Crystal record: TaNO2F6 (C2/m)

TaNO2F6 was built from VNO2F6 (C2/m) by replacing V by Ta.

Structure relaxed by r2SCAN+D3(BJ) in the program VASP. Also run on that structure: the hybrid HSE06+D3(BJ) (VASP). Relaxed separately: rev-vdW-DF2 (VASP) and the machine-learned potential SevenNet-l3i5+D3(BJ).

Computing times, on virtual CPUs of a shared Intel Xeon server
Method | k-points | One run
r2SCAN+D3(BJ) (VASP) | 5×5×5 | not given
r2SCAN+D3(BJ) (GPAW) | 5×5×5 | 3.3 min on 8 CPUs
rev-vdW-DF2 (VASP) | 5×5×5 | not given
mBJ (VASP) | 5×5×5 | not given
DD-RSH-CAM (VASP) | 3×3×3 | not given
HSE06+D3(BJ) (VASP) | 3×3×3 | not given
HSE06+BSE (VASP) | 5×5×5 | not given
SevenNet-l3i5+D3(BJ) | n/a | under 1 s on 1 CPU
One run is the wall time to compute the 10-atom cell from scratch, at fixed geometry with those k-points, plus any analysis of its bands, orbitals and charges, which differs between methods. One run of DD-RSH-CAM (VASP) leaves out the run for its permittivity. The time of a method with +BSE in its name includes its semilocal bands and screening, but not the run whose gap it borrows.

Monoclinic, C2/m (No. 12), with a = 8.887 Å, b = 5.996 Å, c = 4.989 Å, β = 91.7°
N 2d (0, 1/2, 1/2)
O 4i (0.609, 0, 0.388)
F 4i (0.133, 0, 0.306), 8j (0.385, 0.270, 0.166)
Ta 2a (0, 0, 0)

Ta has 6 F at 1.90 to 1.92 Å.

Band gap (eV): r2SCAN+D3(BJ) gives 4.22, HSE06+D3(BJ) gives 5.98, rev-vdW-DF2 gives 3.51
Formation energy (eV/atom): r2SCAN+D3(BJ) gives −2.310, rev-vdW-DF2 gives −2.239
Volume per atom (Å³): r2SCAN+D3(BJ) gives 13.29, rev-vdW-DF2 gives 13.88, SevenNet-l3i5+D3(BJ) gives 15.37
Bulk modulus (GPa): SevenNet-l3i5+D3(BJ) gives 5

In r2SCAN+D3(BJ) the gap is nearly direct; the valence edge is mainly F p; the conduction edge is mainly O p and N p. In GPAW, r2SCAN+D3(BJ) gives a band gap of 4.56 eV and a volume per atom of 12.48 Å³. The hybrid DD-RSH-CAM in the program VASP disagrees on the band gap, giving 10.32 eV. Excitons were added by the Bethe-Salpeter equation (HSE06+BSE, in VASP), on PBEsol bands moved rigidly to the gap of HSE06+D3(BJ). In tests, such excitons' binding energies lay up to 35% above those of published calculations. The ions are held still. In a polar crystal their screening weakens the real binding, at times severalfold if it is well under 1 eV. The equation's k-mesh and limited bands can put its refractive index 5% off, or 10% near the absorption edge. HSE06's gap is often 1 to 3 eV too narrow in a wide-gap crystal, and about 1 eV in a thin film, which puts the excitons too low by as much, and an index up to 15% too high. In HSE06+BSE, the lowest direct exciton's binding energy is 3.21 eV, the lowest bright exciton's energy is 4.16 eV and the mean refractive index at 589 nm is 1.61. The binding energy counts from the smallest direct gap, and that exciton is dark or weak.

At 0 K, SevenNet-l3i5+D3(BJ) finds a vibration that is very soft or unstable.